Rh2CuTi3 (Cmmm)

Rh2CuTi3 was derived from Rh2CuAl3 (Cmmm) by replacing Al by Ti.

Method
We optimised the atoms and lattice with plane-wave r2SCAN, keeping the symmetry. For comparison we relaxed it with the hybrid HSE06, PBEsol and the machine-learned potential PET-OMat-S.

Computing times, on virtual CPUs of a shared AMD EPYC server
Method | k-points | One run
r2SCAN | 10×10×14 | 1.7 min on 1 CPU
PBEsol | 10×10×14 | 72 s on 1 CPU
r2SCAN+rVV10 | 10×10×14 | 97 s on 1 CPU
HSE06 | 8×8×11 | 52 s on 8 CPUs
PET-OMat-S | n/a | under 1 s on 1 CPU
One run is the wall time to compute the 6-atom cell from scratch, at fixed geometry with those k-points, plus any analysis of its bands, orbitals and charges, which differs between methods.

A machine-learned potential finds that this structure, once disturbed, distorts and gains at least 18 meV per atom. HSE06 tends to make a metal's bands too wide and its moments too large, so a GGA is often nearer to measurement. The density of states is a broadened average over interpolated bands, and can be 20% or more from the value at the Fermi level itself.

Properties
Formation energy (eV/atom): r2SCAN gives −0.575, HSE06 gives −0.636, PBEsol gives −0.536, PET-OMat-S gives −0.525
Volume per atom (Å³): r2SCAN gives 14.57, HSE06 gives 14.48, PBEsol gives 14.29, PET-OMat-S gives 14.83
Bulk modulus (GPa): PBEsol gives 188, PET-OMat-S gives 162
Density of states at E_F (states/eV per atom): r2SCAN gives 0.80, HSE06 gives 0.50, PBEsol gives 0.89
Shear modulus (GPa): PBEsol gives 42, PET-OMat-S gives 33
Debye temperature from elasticity (K): PBEsol gives 318, PET-OMat-S gives 283

It has no band gap in r2SCAN, and the states at the Fermi level are mainly Ti d and Rh d. It has none in HSE06 either.

Stability
At 0 K, r2SCAN finds it unstable, with imaginary vibration at the zone centre (down to 74i cm⁻¹).

Structure
The crystal is orthorhombic (Cmmm). Its primitive cell in POSCAR format:
Rh2CuTi3
1.0
2.1868 -6.6146 0
2.1868 6.6146 0
0 0 3.022
Ti Cu Rh
3 1 2
Direct
0.5 0.5 0.5
0.8368 0.1632 0.5
0.1632 0.8368 0.5
0 0 0
0.6688 0.3312 0
0.3312 0.6688 0